Trigonal SnPb2Si from first principles

SnPb2Si was modelled from GeSi3 (P3m1; itself made from Si by substitution) by replacing Ge by Sn, then replacing 66.7% of the Si by Pb in an ordered pattern.

How was it computed?
LDA: plane-wave DFT (GPAW), gave the structure
PET-OMAD-S: machine-learned potential, relaxed for itself
LAK: meta-GGA DFT (VASP), relaxed for itself

Computing times, on virtual CPUs of a shared server
Method | k-points | One run
LDA (GPAW) | 11×11×6 | 2.6 min on 2 CPUs
LAK (VASP) | 11×11×6 | not given
PET-OMAD-S | n/a | under 1 s on 1 CPU
One run is the wall time to compute the 4-atom cell from scratch, at fixed geometry with those k-points, plus any analysis of its bands, orbitals and charges, which differs between methods.

The density of states is a broadened average over interpolated bands, and can be 20% or more from the value at the Fermi level itself.

Where are the atoms?
The crystal is trigonal (P3m1). Its primitive cell in JSON:
{"lattice_angstrom": [[2.2383, 0.0, 3.8769], [2.2383, 0.0, -3.8769], [0.0, 7.4439, 0.0]], "species": ["Si", "Pb", "Pb", "Sn"], "fractional": [[0.6667, 0.3333, 0.0618], [0.6667, 0.3333, 0.4182], [0.0, 0.0, 0.953], [0.0, 0.0, 0.5669]]}

What does the calculation predict?
Method | Formation energy (eV/atom) | Volume per atom (Å³) | Bulk modulus (GPa) | Density of states within 0.4 eV of E_F (states/eV per atom)
LDA | 0.344 | 32.30 | n/a | 0.23
PET-OMAD-S | 0.330 | 33.71 | 38 | n/a
LAK | 0.349 | 36.91 | n/a | 0.21

It has no band gap in LDA.

What is known of its stability?
At 0 K, PET-OMAD-S finds no imaginary vibration in a supercell of 32 atoms. In LDA it is unstable against its elements.